Relaxed structures: KAuCdS2

In KAuCdS2, one S atom in 12 was replaced by P, As or Se. All runs used one cell of 30 atoms, in which the atoms and the lattice relaxed.

KAuCdS2 (started in P2/c), relaxed in r2SCAN+D3(BJ)-ATM:
{"group": "P-1", "cell": {"a": 5.34, "b": 6.946, "c": 7.111, "alpha": 75.22, "beta": 89.99, "gamma": 90.0}, "sites": [["Au", "1e", 0.5, 0.5, 0], ["Au", "1h", 0.5, 0.5, 0.5], ["Cd", "2i", 0.015, 0.5, 0.25], ["K", "2i", 0.3026, 0, 0.75], ["S", "2i", 0.1922, 0.7422, 0.4474], ["S", "2i", 0.1922, 0.2578, 0.0526]]}

P substituting for S in KAuCdS2 (P2/c), 1 in 12, spin-polarized, relaxed in HSE06:
30
Lattice="6.9307 5.5742 -0.0036 1.7822 -5.5703 -7.0302 -5.1824 5.6214 -7.0776" pbc="T T T"
K 3.104 3.893 -12.404
P -2.246 0.994 -10.93
Au -0.828 2.771 -10.638
Au 6.086 2.865 -10.539
S 0.587 -0.93 -10.256
S 0.709 4.521 -10.312
Cd -1.265 5.481 -8.913
K 2.177 7.223 -8.86
K 2.188 1.749 -8.775
Cd -1.311 0.036 -8.693
S -3.225 4.447 -7.54
S 3.751 -1.079 -7.385
S 3.703 4.513 -7.282
Au -1.694 2.792 -7.047
Au 5.25 2.82 -6.999
S -0.194 6.654 -6.829
S 6.785 1.121 -6.684
S -0.161 1.118 -6.606
Cd -2.191 5.701 -5.471
K 1.336 -1.543 -5.283
Cd 4.823 0.073 -5.295
K 1.296 3.973 -5.229
Cd 4.783 5.684 -5.219
S 2.856 1.095 -3.883
S 2.819 6.694 -3.815
Au 4.363 2.807 -3.515
S 5.871 4.52 -3.153
K 0.463 1.625 -1.748
Cd 3.916 5.541 -1.742
Au 3.482 2.767 -0.056

P substituting for S in KAuCdS2 (P2/c), 1 in 12, spin-polarized, relaxed in PBEsol:
30
Lattice="6.8755 5.3506 -0.0345 1.7922 -5.3379 -6.9484 -5.0675 5.3437 -6.9245" pbc="T T T"
K 3.139 3.667 -12.243
P -2.228 0.9 -10.784
Au -0.767 2.626 -10.462
Au 6.113 2.721 -10.409
S 0.732 -0.925 -10.069
S 0.827 4.309 -10.125
Cd -1.205 5.17 -8.755
K 2.228 6.894 -8.729
Cd -1.225 0.034 -8.578
K 2.238 1.671 -8.647
S -3.212 4.241 -7.403
S 3.699 -0.992 -7.321
S 3.684 4.336 -7.221
Au -1.638 2.647 -6.898
Au 5.265 2.694 -6.928
S -0.094 6.305 -6.69
S 6.837 1.05 -6.589
S -0.045 1.033 -6.488
Cd -2.122 5.446 -5.335
K 1.365 -1.547 -5.2
Cd 4.799 0.109 -5.242
K 1.337 3.773 -5.164
Cd 4.79 5.459 -5.166
S 2.792 1.053 -3.858
S 2.775 6.39 -3.792
Au 4.35 2.699 -3.476
S 5.912 4.348 -3.107
K 0.467 1.616 -1.728
Cd 3.917 5.297 -1.726
Au 3.451 2.661 -0.086

P substituting for S in KAuCdS2 (P2/c), 1 in 12, spin-polarized, relaxed in r2SCAN:
30
Lattice="6.9497 5.4191 -0.0241 1.8013 -5.4072 -7.0208 -5.1356 5.4151 -7.0092" pbc="T T T"
K 3.157 3.719 -12.369
P -2.239 0.936 -10.888
Au -0.781 2.671 -10.575
Au 6.156 2.751 -10.517
S 0.704 -0.946 -10.186
S 0.816 4.373 -10.238
Cd -1.221 5.256 -8.848
K 2.238 6.995 -8.809
Cd -1.255 0.006 -8.664
K 2.244 1.687 -8.739
S -3.239 4.301 -7.484
S 3.738 -1.017 -7.387
S 3.713 4.385 -7.285
Au -1.663 2.687 -6.988
Au 5.301 2.729 -6.995
S -0.111 6.403 -6.76
S 6.88 1.07 -6.669
S -0.077 1.052 -6.569
Cd -2.153 5.515 -5.401
K 1.364 -1.559 -5.263
Cd 4.845 0.104 -5.293
K 1.338 3.818 -5.215
Cd 4.828 5.529 -5.217
S 2.829 1.064 -3.889
S 2.805 6.473 -3.823
Au 4.391 2.727 -3.514
S 5.954 4.394 -3.145
K 0.467 1.637 -1.753
Cd 3.952 5.358 -1.743
Au 3.49 2.697 -0.072

P substituting for S in KAuCdS2 (P2/c), 1 in 12, spin-polarized, relaxed in r2SCAN+D3(BJ)-ATM:
30
Lattice="6.8937 5.349 -0.0355 1.7979 -5.3364 -6.9796 -5.0777 5.3392 -6.952" pbc="T T T"
K 3.149 3.647 -12.301
P -2.235 0.903 -10.825
Au -0.76 2.621 -10.504
Au 6.125 2.719 -10.457
S 0.852 4.306 -10.164
S 0.752 -0.932 -10.106
Cd -1.196 5.175 -8.787
K 2.238 6.911 -8.757
K 2.245 1.681 -8.682
Cd -1.221 0.005 -8.605
S 3.694 -0.995 -7.355
S -3.23 4.246 -7.438
S 3.674 4.332 -7.254
Au 5.276 2.694 -6.959
Au -1.639 2.652 -6.933
S -0.072 6.306 -6.705
S 6.869 1.051 -6.624
S -0.034 1.036 -6.516
Cd -2.122 5.436 -5.356
Cd 4.815 0.105 -5.266
K 1.367 -1.559 -5.229
K 1.341 3.758 -5.179
Cd 4.8 5.462 -5.19
S 2.786 1.048 -3.877
S 2.764 6.385 -3.81
Au 4.364 2.692 -3.499
S 5.941 4.342 -3.126
K 0.465 1.64 -1.746
Cd 3.928 5.289 -1.737
Au 3.462 2.662 -0.081

As substituting for S in KAuCdS2 (P2/c), 1 in 12, spin-polarized, relaxed in HSE06:
30
Lattice="6.9511 5.5774 0.0066 1.7839 -5.5823 -7.0581 -5.19 5.6021 -7.0817" pbc="T T T"
K 3.088 3.786 -12.464
As -2.366 0.935 -11.001
Au -0.818 2.743 -10.671
Au 6.096 2.864 -10.555
S 0.578 -0.936 -10.278
S 0.73 4.48 -10.331
Cd -1.257 5.427 -8.94
Cd 5.712 -0.033 -8.79
K 2.209 1.763 -8.78
K 2.16 7.219 -8.838
Cd -1.288 0.039 -8.689
S -3.226 4.414 -7.562
S 3.77 -1.089 -7.4
S 3.735 4.525 -7.269
Au -1.684 2.774 -7.059
Au 5.272 2.821 -7.002
S -0.196 6.619 -6.853
S 6.799 1.113 -6.702
S -0.139 1.115 -6.603
Cd -2.181 5.673 -5.49
K 1.336 -1.52 -5.298
Cd 4.848 0.057 -5.306
K 1.314 3.972 -5.217
Cd 4.805 5.696 -5.208
S 2.885 1.089 -3.892
S 2.831 6.701 -3.807
Au 4.382 2.807 -3.515
S 5.882 4.526 -3.143
K 0.478 1.608 -1.732
Au 3.49 2.759 -0.058

As substituting for S in KAuCdS2 (P2/c), 1 in 12, spin-polarized, relaxed in PBEsol:
30
Lattice="6.8938 5.3423 -0.0209 1.7967 -5.3467 -6.9757 -5.0828 5.3201 -6.9264" pbc="T T T"
K 3.095 3.536 -12.316
As -2.365 0.805 -10.855
Au -0.77 2.558 -10.489
Au -0.774 -2.611 -10.399
S 0.743 -0.925 -10.077
S 0.825 4.239 -10.147
Cd -1.221 5.088 -8.787
K 2.193 6.857 -8.707
Cd -1.191 0.051 -8.574
K 2.271 1.673 -8.642
S -3.241 4.196 -7.429
S 3.728 -0.997 -7.33
S 3.73 4.336 -7.202
Au -1.644 2.631 -6.903
Au 5.3 2.684 -6.918
S -0.12 6.244 -6.722
S 6.871 1.036 -6.589
S -0.022 1.049 -6.48
Cd -2.127 5.396 -5.35
K 1.367 -1.513 -5.213
Cd 4.827 0.097 -5.246
K 1.357 3.777 -5.15
Cd 4.812 5.474 -5.147
S 2.821 1.05 -3.865
S 2.789 6.396 -3.776
Au 4.37 2.701 -3.473
S 5.925 4.354 -3.091
K 0.478 1.619 -1.721
Cd 3.936 5.308 -1.708
Au 3.453 2.643 -0.091

As substituting for S in KAuCdS2 (P2/c), 1 in 12, spin-polarized, relaxed in r2SCAN:
30
Lattice="6.9716 5.4142 -0.0104 1.8039 -5.4158 -7.0458 -5.1534 5.3949 -7.0137" pbc="T T T"
K 3.123 3.616 -12.433
As -2.368 0.864 -10.953
Au -0.776 2.625 -10.598
Au 6.164 2.75 -10.527
S 0.822 4.323 -10.256
S 0.702 -0.953 -10.196
Cd -1.23 5.191 -8.875
K 2.209 6.971 -8.787
Cd -1.225 0.022 -8.657
K 2.271 1.691 -8.738
S -3.258 4.263 -7.506
S 3.759 -1.027 -7.397
S 3.75 4.393 -7.27
Au -1.665 2.672 -6.994
Au 5.326 2.725 -6.993
S -0.13 6.356 -6.785
S 6.899 1.058 -6.679
S -0.056 1.063 -6.561
Cd -2.154 5.48 -5.415
K 1.361 -1.534 -5.279
Cd 4.869 0.087 -5.298
K 1.355 3.82 -5.202
Cd 4.849 5.54 -5.201
S 2.856 1.057 -3.895
S 2.816 6.475 -3.812
Au 4.411 2.725 -3.511
S 5.966 4.396 -3.133
K 0.478 1.63 -1.745
Cd 3.965 5.362 -1.732
Au 3.497 2.683 -0.075

As substituting for S in KAuCdS2 (P2/c), 1 in 12, spin-polarized, relaxed in r2SCAN+D3(BJ)-ATM:
30
Lattice="6.9171 5.3428 -0.0161 1.7973 -5.3465 -7.0071 -5.0995 5.3139 -6.9569" pbc="T T T"
K 3.106 3.536 -12.367
As -2.373 0.818 -10.89
Au -0.762 2.56 -10.523
Au -0.787 -2.623 -10.447
S 0.848 4.246 -10.182
S 0.754 -0.943 -10.113
Cd -1.214 5.101 -8.816
K 2.273 1.68 -8.677
K 2.203 6.878 -8.73
Cd -1.187 0.022 -8.599
S -3.258 4.202 -7.46
S 3.714 -1.006 -7.364
S 3.714 4.339 -7.237
Au 5.303 2.686 -6.954
Au -1.646 2.635 -6.936
S -0.099 6.247 -6.731
S 6.888 1.035 -6.632
S -0.015 1.05 -6.507
Cd -2.131 5.393 -5.366
Cd 4.837 0.087 -5.27
K 1.362 -1.535 -5.246
K 1.357 3.761 -5.165
Cd 4.821 5.472 -5.169
S 2.811 1.041 -3.883
S 2.776 6.388 -3.794
Au 4.383 2.688 -3.494
S 5.954 4.341 -3.11
K 0.475 1.635 -1.741
Cd 3.944 5.292 -1.721
Au 3.467 2.646 -0.082

Se substituting for S in KAuCdS2 (P2/c), 1 in 12, relaxed in HSE06:
30
Lattice="7.0038 5.605 0.0423 1.77 -5.6197 -6.9603 -5.2397 5.598 -6.9761" pbc="T T T"
K 3.073 3.855 -12.194
Se -2.457 1.098 -10.844
Au -0.816 2.838 -10.452
Au 6.15 2.783 -10.399
S 0.672 -1.121 -10.09
S 0.722 4.525 -10.085
Cd -1.289 -0.084 -8.69
K 2.216 1.661 -8.677
Cd -1.287 5.508 -8.711
K 2.161 7.283 -8.635
S 3.759 -1.108 -7.273
S -3.253 4.466 -7.329
S 3.746 4.501 -7.247
Au -1.722 2.773 -6.975
Au -1.74 8.392 -6.953
Au 5.269 2.793 -6.923
S -0.198 1.074 -6.615
S 6.794 1.087 -6.599
S -0.227 6.673 -6.622
K 1.303 -1.595 -5.234
Cd 4.847 0.053 -5.194
K 1.333 3.929 -5.188
Cd -2.161 5.606 -5.242
Cd 4.821 5.669 -5.179
S 2.879 1.085 -3.802
S 2.851 6.705 -3.796
Au 4.387 2.802 -3.451
S 5.897 4.516 -3.098
K 0.457 1.65 -1.711
Cd 3.937 5.552 -1.711

Se substituting for S in KAuCdS2 (P2/c), 1 in 12, relaxed in PBEsol:
30
Lattice="6.942 5.3538 -0.0002 1.8001 -5.373 -6.8781 -5.1526 5.3479 -6.8455" pbc="T T T"
K 3.108 3.651 -12.059
Se -2.427 1.02 -10.702
Au -0.739 2.703 -10.312
Au 6.161 2.658 -10.288
S 0.795 -1.057 -9.923
S 0.841 4.333 -9.929
Cd -1.217 -0.095 -8.558
K 2.255 1.602 -8.57
Cd -1.226 5.224 -8.586
K 2.195 6.961 -8.526
S 3.715 -1.044 -7.221
S -3.256 4.285 -7.232
S 3.703 4.318 -7.189
Au -1.673 2.657 -6.867
Au 5.27 2.666 -6.86
Au -1.687 8.013 -6.841
S -0.095 1.025 -6.497
S 6.842 1.019 -6.523
S -0.134 6.345 -6.508
K 1.319 -1.548 -5.178
Cd 4.838 0.067 -5.152
Cd -2.115 5.362 -5.15
K 1.353 3.736 -5.122
Cd 4.812 5.443 -5.134
S 2.822 1.02 -3.79
S 2.789 6.391 -3.78
Au 4.375 2.679 -3.431
S 5.93 4.336 -3.068
K 0.466 1.598 -1.695
Cd 3.917 5.286 -1.709

Se substituting for S in KAuCdS2 (P2/c), 1 in 12, relaxed in r2SCAN:
30
Lattice="7.0164 5.4221 0.0079 1.8086 -5.4381 -6.9481 -5.2145 5.4144 -6.9262" pbc="T T T"
K 3.127 3.703 -12.183
Se -2.447 1.042 -10.806
Au -0.759 2.74 -10.415
Au 6.215 2.693 -10.392
S 0.778 -1.074 -10.037
S 0.824 4.388 -10.043
K 2.267 1.624 -8.659
Cd -1.249 5.295 -8.678
Cd -1.24 -0.1 -8.649
K 2.21 7.048 -8.615
S 3.755 -1.061 -7.287
S -3.282 4.336 -7.305
S 3.744 4.373 -7.253
Au -1.697 2.691 -6.941
Au 5.314 2.704 -6.928
Au -1.71 8.115 -6.923
S -0.118 1.041 -6.574
S 6.887 1.039 -6.597
S -0.154 6.432 -6.584
K 1.326 -1.573 -5.233
Cd 4.88 0.071 -5.203
K 1.362 3.779 -5.175
Cd -2.141 5.434 -5.208
Cd 4.858 5.514 -5.183
S 2.858 1.039 -3.821
S 2.828 6.478 -3.811
Au 4.416 2.712 -3.461
S 5.976 4.384 -3.103
K 0.468 1.615 -1.714
Cd 3.955 5.349 -1.726

Se substituting for S in KAuCdS2 (P2/c), 1 in 12, relaxed in r2SCAN+D3(BJ)-ATM:
30
Lattice="6.963 5.352 -0.0056 1.8086 -5.3681 -6.9064 -5.1613 5.3442 -6.8706" pbc="T T T"
K 3.127 3.649 -12.111
Se -2.438 1.02 -10.738
Au -0.732 2.698 -10.349
Au 6.188 2.659 -10.335
S 0.819 -1.056 -9.96
S 0.862 4.331 -9.97
Cd -1.213 -0.099 -8.589
K 2.267 1.615 -8.606
Cd -1.222 5.224 -8.62
K 2.212 6.973 -8.558
S 3.715 -1.045 -7.258
S -3.27 4.289 -7.259
S 3.703 4.319 -7.222
Au -1.673 2.66 -6.891
Au 5.288 2.667 -6.893
Au -1.683 8.007 -6.874
S 6.876 1.019 -6.558
S -0.079 1.028 -6.52
S -0.112 6.342 -6.53
K 1.325 -1.562 -5.205
Cd 4.853 0.07 -5.179
Cd -2.115 5.369 -5.166
Cd 4.831 5.444 -5.158
K 1.361 3.723 -5.143
S 2.817 1.019 -3.813
S 2.788 6.389 -3.8
Au 4.39 2.675 -3.449
S 5.965 4.329 -3.085
K 0.467 1.607 -1.708
Cd 3.93 5.275 -1.723
